Relaxed structures: Zr2V3W

One point defect at a time was put into Zr2V3W: V vacancy; V-on-W antisite. The perfect cell has 24 atoms. Its lattice was held, and the atoms relaxed.

Zr2V3W (R-3m), relaxed in r2SCAN+SOC:
{"group": "R-3m", "cell": {"a": 5.326, "c": 12.424}, "sites": [["V", "9d", 0, 0.5, 0.5], ["W", "3a", 0, 0, 0], ["Zr", "6c", 0, 0, 0.3745]]}

A neutral V vacancy in Zr2V3W (R-3m), 24-atom cell, relaxed in r2SCAN:
{"group": "C2/m", "cell": {"a": 10.306, "b": 10.669, "c": 7.417, "beta": 92.86}, "sites": [["V", "2b", 0, 0.5, 0], ["V", "4f", 0.25, 0.25, 0.5], ["V", "8j", 0.1289, 0.3753, 0.7543], ["V", "8j", 0.129, 0.1262, 0.7455], ["W", "4h", 0, 0.2496, 0.5], ["W", "4i", 0.2431, 0, 0.9979], ["Zr", "4i", 0.1237, 0, 0.3778], ["Zr", "4i", 0.1247, 0.5, 0.3729], ["Zr", "8j", 0.1254, 0.2564, 0.126]]}

A neutral V vacancy in Zr2V3W (R-3m), 24-atom cell, relaxed in PBEsol:
{"group": "C2/m", "cell": {"a": 10.283, "b": 10.487, "c": 7.344, "beta": 91.61}, "sites": [["V", "2b", 0, 0.5, 0], ["V", "4f", 0.25, 0.25, 0.5], ["V", "8j", 0.1245, 0.1251, 0.7514], ["V", "8j", 0.1276, 0.3748, 0.7539], ["W", "4h", 0, 0.2492, 0.5], ["W", "4i", 0.2416, 0, 0.0017], ["Zr", "4i", 0.126, 0, 0.381], ["Zr", "4i", 0.1261, 0.5, 0.3724], ["Zr", "8j", 0.1265, 0.2562, 0.1269]]}

A neutral V vacancy in Zr2V3W (R-3m), 24-atom cell, relaxed in r2SCAN+SOC:
{"group": "C2/m", "cell": {"a": 10.316, "b": 10.653, "c": 7.415, "beta": 92.64}, "sites": [["V", "2b", 0, 0.5, 0], ["V", "4f", 0.25, 0.25, 0.5], ["V", "8j", 0.1286, 0.3751, 0.7542], ["V", "8j", 0.1286, 0.1259, 0.7463], ["W", "4h", 0, 0.2494, 0.5], ["W", "4i", 0.2437, 0, 0.9982], ["Zr", "4i", 0.1242, 0, 0.3782], ["Zr", "4i", 0.1247, 0.5, 0.3731], ["Zr", "8j", 0.1257, 0.2562, 0.1262]]}

A neutral V-on-W antisite in Zr2V3W (R-3m), 24-atom cell, relaxed in r2SCAN:
{"group": "R-3m", "cell": {"a": 10.669, "c": 12.393}, "sites": [["V", "3a", 0, 0, 0], ["V", "18g", 0, 0.2502, 0.5], ["V", "18h", 0.0818, 0.1637, 0.165], ["W", "9e", 0, 0.5, 0], ["Zr", "6c", 0, 0, 0.3744], ["Zr", "18h", 0.0006, 0.5003, 0.6257]]}

A neutral V-on-W antisite in Zr2V3W (R-3m), 24-atom cell, relaxed in PBEsol:
{"group": "R-3m", "cell": {"a": 10.487, "c": 12.467}, "sites": [["V", "3a", 0, 0, 0], ["V", "18g", 0, 0.2504, 0.5], ["V", "18h", 0.0817, 0.1634, 0.1651], ["W", "9e", 0, 0.5, 0], ["Zr", "6c", 0, 0, 0.375], ["Zr", "18h", 0.0008, 0.5004, 0.6253]]}

A neutral V-on-W antisite in Zr2V3W (R-3m), 24-atom cell, relaxed in r2SCAN+SOC:
{"group": "R-3m", "cell": {"a": 10.653, "c": 12.424}, "sites": [["V", "3a", 0, 0, 0], ["V", "18g", 0, 0.2501, 0.5], ["V", "18h", 0.082, 0.164, 0.1646], ["W", "9e", 0, 0.5, 0], ["Zr", "6c", 0, 0, 0.3743], ["Zr", "18h", 0.0002, 0.5001, 0.6256]]}
